Relaxed structures: Nb4Mo3Ni2

A uniaxial stress strained Nb4Mo3Ni2 along [1-100]. Positive strain is tensile. Indices refer to the conventional cell of the ordered crystal (P-3m1). The atoms and the rest of the lattice relaxed, so that the only stress is the imposed one.

Nb4Mo3Ni2 (P-3m1), relaxed in HSE06:
{"group": "P-3m1", "cell": {"a": 4.388, "c": 8.39}, "sites": [["Mo", "1a", 0, 0, 0], ["Mo", "2d", "1/3", "2/3", 0.4499], ["Nb", "2c", 0, 0, 0.3217], ["Nb", "2d", "1/3", "2/3", 0.0967], ["Ni", "2d", "1/3", "2/3", 0.7576]]}

Nb4Mo3Ni2 (P-3m1), relaxed in HISS:
{"group": "P-3m1", "cell": {"a": 4.373, "c": 8.409}, "sites": [["Mo", "1a", 0, 0, 0], ["Mo", "2d", "1/3", "2/3", 0.4509], ["Nb", "2c", 0, 0, 0.3217], ["Nb", "2d", "1/3", "2/3", 0.0968], ["Ni", "2d", "1/3", "2/3", 0.7573]]}

Nb4Mo3Ni2 (P-3m1), -0.75% uniaxial strain along [1-100], relaxed in r2SCAN:
{"group": "C2/m", "cell": {"a": 7.619, "b": 4.447, "c": 8.313, "beta": 90.26}, "sites": [["Mo", "2a", 0, 0, 0], ["Mo", "4i", 0.1659, 0.5, 0.446], ["Nb", "4i", 0.0007, 0, 0.6766], ["Nb", "4i", 0.1665, 0.5, 0.0997], ["Ni", "4i", 0.1675, 0.5, 0.7614]]}

Nb4Mo3Ni2 (P-3m1), -0.75% uniaxial strain along [1-100], relaxed in PBEsol:
{"group": "C2/m", "cell": {"a": 7.573, "b": 4.421, "c": 8.234, "beta": 90.32}, "sites": [["Mo", "2a", 0, 0, 0], ["Mo", "4i", 0.1658, 0.5, 0.4452], ["Nb", "4i", 0.0008, 0, 0.6759], ["Nb", "4i", 0.1665, 0.5, 0.1], ["Ni", "4i", 0.1676, 0.5, 0.7621]]}

Nb4Mo3Ni2 (P-3m1), -0.75% uniaxial strain along [1-100], relaxed in HSE06:
{"group": "C2/m", "cell": {"a": 7.543, "b": 4.403, "c": 8.412, "beta": 90.21}, "sites": [["Mo", "2a", 0, 0, 0], ["Mo", "4i", 0.1664, 0.5, 0.4499], ["Nb", "4i", 0.0006, 0, 0.6783], ["Nb", "4i", 0.1666, 0.5, 0.0966], ["Ni", "4i", 0.1669, 0.5, 0.7572]]}

Nb4Mo3Ni2 (P-3m1), -0.75% uniaxial strain along [1-100], relaxed in HISS:
{"group": "C2/m", "cell": {"a": 7.517, "b": 4.386, "c": 8.433, "beta": 90.19}, "sites": [["Mo", "2a", 0, 0, 0], ["Mo", "4i", 0.1665, 0.5, 0.451], ["Nb", "4i", 0.0005, 0, 0.6783], ["Nb", "4i", 0.1666, 0.5, 0.0969], ["Ni", "4i", 0.1668, 0.5, 0.757]]}

Nb4Mo3Ni2 (P-3m1), -1.5% uniaxial strain along [1-100], relaxed in r2SCAN:
{"group": "C2/m", "cell": {"a": 7.562, "b": 4.461, "c": 8.336, "beta": 90.51}, "sites": [["Mo", "2a", 0, 0, 0], ["Mo", "4i", 0.1653, 0.5, 0.4462], ["Nb", "4i", 0.0013, 0, 0.6768], ["Nb", "4i", 0.1663, 0.5, 0.0995], ["Ni", "4i", 0.168, 0.5, 0.761]]}

Nb4Mo3Ni2 (P-3m1), -1.5% uniaxial strain along [1-100], relaxed in PBEsol:
{"group": "C2/m", "cell": {"a": 7.516, "b": 4.436, "c": 8.254, "beta": 90.6}, "sites": [["Mo", "2a", 0, 0, 0], ["Mo", "4i", 0.1651, 0.5, 0.4453], ["Nb", "4i", 0.0015, 0, 0.676], ["Nb", "4i", 0.1663, 0.5, 0.0999], ["Ni", "4i", 0.1682, 0.5, 0.7619]]}

Nb4Mo3Ni2 (P-3m1), -1.5% uniaxial strain along [1-100], relaxed in HSE06:
{"group": "C2/m", "cell": {"a": 7.486, "b": 4.417, "c": 8.434, "beta": 90.42}, "sites": [["Mo", "2a", 0, 0, 0], ["Mo", "4i", 0.1662, 0.5, 0.4499], ["Nb", "4i", 0.0011, 0, 0.6783], ["Nb", "4i", 0.1665, 0.5, 0.0967], ["Ni", "4i", 0.167, 0.5, 0.757]]}

Nb4Mo3Ni2 (P-3m1), -1.5% uniaxial strain along [1-100], relaxed in HISS:
{"group": "C2/m", "cell": {"a": 7.46, "b": 4.399, "c": 8.456, "beta": 90.35}, "sites": [["Mo", "2a", 0, 0, 0], ["Mo", "4i", 0.1663, 0.5, 0.4511], ["Nb", "4i", 0.0009, 0, 0.6783], ["Nb", "4i", 0.1666, 0.5, 0.0969], ["Ni", "4i", 0.1669, 0.5, 0.7568]]}

Nb4Mo3Ni2 (P-3m1), -2.25% uniaxial strain along [1-100], relaxed in r2SCAN:
{"group": "C2/m", "cell": {"a": 7.504, "b": 4.473, "c": 8.362, "beta": 90.74}, "sites": [["Mo", "2a", 0, 0, 0], ["Mo", "4i", 0.1648, 0.5, 0.4464], ["Nb", "4i", 0.0018, 0, 0.677], ["Nb", "4i", 0.1661, 0.5, 0.0995], ["Ni", "4i", 0.1683, 0.5, 0.7606]]}

Nb4Mo3Ni2 (P-3m1), -2.25% uniaxial strain along [1-100], relaxed in PBEsol:
{"group": "C2/m", "cell": {"a": 7.459, "b": 4.45, "c": 8.277, "beta": 90.86}, "sites": [["Mo", "2a", 0, 0, 0], ["Mo", "4i", 0.1646, 0.5, 0.4454], ["Nb", "4i", 0.002, 0, 0.6762], ["Nb", "4i", 0.1661, 0.5, 0.0999], ["Ni", "4i", 0.1686, 0.5, 0.7616]]}

Nb4Mo3Ni2 (P-3m1), -2.25% uniaxial strain along [1-100], relaxed in HSE06:
{"group": "C2/m", "cell": {"a": 7.429, "b": 4.43, "c": 8.456, "beta": 90.63}, "sites": [["Mo", "2a", 0, 0, 0], ["Mo", "4i", 0.166, 0.5, 0.4501], ["Nb", "4i", 0.0015, 0, 0.6783], ["Nb", "4i", 0.1665, 0.5, 0.0968], ["Ni", "4i", 0.167, 0.5, 0.7568]]}

Nb4Mo3Ni2 (P-3m1), -2.25% uniaxial strain along [1-100], relaxed in HISS:
{"group": "C2/m", "cell": {"a": 7.403, "b": 4.412, "c": 8.479, "beta": 90.53}, "sites": [["Mo", "2a", 0, 0, 0], ["Mo", "4i", 0.1662, 0.5, 0.4512], ["Nb", "4i", 0.0012, 0, 0.6783], ["Nb", "4i", 0.1666, 0.5, 0.0971], ["Ni", "4i", 0.1668, 0.5, 0.7566]]}

Nb4Mo3Ni2 (P-3m1), -2.25% uniaxial strain along [1-100], other dimensions held, relaxed in r2SCAN:
{"group": "C2/m", "cell": {"a": 7.504, "b": 4.432, "c": 8.292, "beta": 90.0}, "sites": [["Mo", "2a", 0, 0, 0], ["Mo", "4i", 0.1657, 0.5, 0.5541], ["Nb", "4i", 0.0006, 0, 0.3231], ["Nb", "4i", 0.1666, 0.5, 0.9003], ["Ni", "4i", 0.167, 0.5, 0.2383]]}

Nb4Mo3Ni2 (P-3m1), -2.25% uniaxial strain along [1-100], other dimensions held, relaxed in PBEsol:
{"group": "C2/m", "cell": {"a": 7.459, "b": 4.405, "c": 8.216, "beta": 90.0}, "sites": [["Mo", "2a", 0, 0, 0], ["Mo", "4i", 0.1657, 0.5, 0.5549], ["Nb", "4i", 0.0007, 0, 0.3238], ["Nb", "4i", 0.1666, 0.5, 0.9], ["Ni", "4i", 0.167, 0.5, 0.2376]]}

Nb4Mo3Ni2 (P-3m1), -2.25% uniaxial strain along [1-100], other dimensions held, relaxed in HSE06:
{"group": "C2/m", "cell": {"a": 7.43, "b": 4.388, "c": 8.393, "beta": 90.0}, "sites": [["Mo", "2a", 0, 0, 0], ["Mo", "4i", 0.1665, 0.5, 0.5503], ["Nb", "4i", 0.0005, 0, 0.3214], ["Nb", "4i", 0.167, 0.5, 0.9033], ["Ni", "4i", 0.1661, 0.5, 0.2424]]}

Nb4Mo3Ni2 (P-3m1), -2.25% uniaxial strain along [1-100], other dimensions held, relaxed in HISS:
{"group": "C2/m", "cell": {"a": 7.404, "b": 4.373, "c": 8.411, "beta": 90.0}, "sites": [["Mo", "2a", 0, 0, 0], ["Mo", "4i", 0.1665, 0.5, 0.5493], ["Nb", "4i", 0.0004, 0, 0.3214], ["Nb", "4i", 0.1669, 0.5, 0.9031], ["Ni", "4i", 0.1661, 0.5, 0.2426]]}
